InGa3VSb5 (R3m)

InGa3VSb5 was built from InGa3AlSb5 (R3m; itself made from InGa4Sb5 by substitution) by replacing Al by V.

Structure relaxed by r2SCAN in our DFT code. Relaxed separately: PBEsol (our DFT code) and the machine-learned potential PET-OMat-S.

Computing times, on virtual CPUs of a shared AMD EPYC server
Method | k-points | One run
r2SCAN (our DFT code) | 8×8×8 | 2.2 min on 4 CPUs
r2SCAN (VASP) | 8×8×8 | not given
PBEsol (our DFT code) | 8×8×8 | 2.3 min on 2 CPUs
TASK (VASP) | 8×8×8 | not given
HISS (our DFT code) | 5×5×5 | 94 s on 12 CPUs
HSE06 (our DFT code) | 5×5×5 | 87 s on 12 CPUs
PET-OMat-S | n/a | under 1 s on 1 CPU
PBEsol+DMFT (w2dynamics) | 10×10×10 | not given
One run is the wall time to compute the 10-atom cell from scratch, at fixed geometry with those k-points, plus any analysis of its bands, orbitals and charges, which differs between methods. DMFT's k-points and times are for primitive cells, which can have fewer atoms, and one run covers its bands and all the iterations of its loop.

The density of states is a broadened average over interpolated bands, and can be 20% or more from the value at the Fermi level itself. Bulk InGa3VSb5 was computed with parallel spins. At its relaxed geometry under PBEsol, the lower of two antiparallel starts ends within 15 meV per magnetic atom, so the true order is left open. A review of the runs doubts the band gap from HSE06 (our DFT code), as the smearing may have much effect on the result. A review of the runs doubts the band gap from HSE06 (our DFT code), as the k-mesh, or the interpolation on it, may be too coarse.

Property | Method and value
Formation energy (eV/atom) | r2SCAN gives −0.099, PBEsol gives 0.088, PET-OMat-S gives 0.033
Spin moment per atom (μB) | r2SCAN gives 0.21, PBEsol gives 0.21
Volume per atom (Å³) | r2SCAN gives 30.36, PBEsol gives 29.71, PET-OMat-S gives 31.30
Bulk modulus (GPa) | PET-OMat-S gives 43
Density of states at E_F (states/eV per atom) | r2SCAN gives 0.15, PBEsol gives 0.38

It has no band gap in r2SCAN, and the states at the Fermi level are mainly V d and Sb p. Dynamical mean-field theory (PBEsol+DMFT in w2dynamics; U = 4.9 eV and J = 0.64 eV on V d; a static U of 2 eV on Sb p) describes the paramagnet at 600 K. Such results depend on U and J, and some true Mott insulators stay metals. The paramagnet is a metal whose carriers scatter strongly off the large moments of V, so no mass enhancement is given. It has unscreened d moments of up to 2.7 μB.

At 0 K, PET-OMat-S finds no imaginary vibration in a supercell of 40 atoms.

Trigonal, R3m (No. 160, hexagonal axes), with a = 4.398 Å, c = 54.373 Å
V 3a (0, 0, 0.5997)
Ga 3a (0, 0, 0.9981), 3a (0, 0, 0.2003), 3a (0, 0, 0.8021)
In 3a (0, 0, 0.3994)
Sb 3a (0, 0, 0.9490), 3a (0, 0, 0.5496), 3a (0, 0, 0.1512), 3a (0, 0, 0.7532), 3a (0, 0, 0.3475)